MgIn2GeO6 (R3)

MgIn2GeO6 was derived from CdIn2GeO6 (R3; itself made from BiAlO3 by substitution) by replacing Cd by Mg.

The geometry is from PBEsol (VASP, 520 eV cutoff) under symmetry constraints. Single-point runs followed with the hybrid HSE06@PBE (GPAW). Values from the machine-learned potential SevenNet-l3i5 follow a separate relaxation.

Computing times, on virtual CPUs of a shared server
Method | k-points | One run
PBEsol (VASP) | 6×6×6 | not given
HSE06@PBE (GPAW) | 3×3×3 | 2.2 min on 2 CPUs
SevenNet-l3i5 | n/a | 1.6 s on 1 CPU
One run is the wall time to compute the 10-atom cell from scratch, at fixed geometry with those k-points, plus any analysis of its bands, orbitals and charges, which differs between methods.

The crystal is trigonal (R3). Its primitive cell in JSON:
{"lattice_angstrom": [[2.6302, 1.5185, 4.6148], [-2.6302, 1.5185, 4.6148], [0.0, -3.0371, 4.6148]], "species": ["O", "O", "O", "O", "O", "O", "Ge", "Mg", "In", "In"], "fractional": [[0.8355, 0.4551, 0.0701], [0.5984, 0.9249, 0.3558], [0.4551, 0.0701, 0.8355], [0.3558, 0.5984, 0.9249], [0.9249, 0.3558, 0.5984], [0.0701, 0.8355, 0.4551], [0.7172, 0.7172, 0.7172], [0.2251, 0.2251, 0.2251], [0.0071, 0.0071, 0.0071], [0.5038, 0.5038, 0.5038]]}

Property | Method and value
Band gap (eV) | PBEsol gives 2.02, HSE06@PBE gives 3.66
Formation energy (eV/atom) | PBEsol gives −1.941, SevenNet-l3i5 gives −1.816
Volume per atom (Å³) | PBEsol gives 11.06, SevenNet-l3i5 gives 11.51
Bulk modulus (GPa) | SevenNet-l3i5 gives 143
Harmonic-mean electron mass (m_e) | PBEsol gives 0.230

In PBEsol the gap is nearly direct; the valence edge is mainly O p; the conduction edge is mainly In s and O s.

At 0 K, SevenNet-l3i5 finds no imaginary vibration in a supercell of 80 atoms.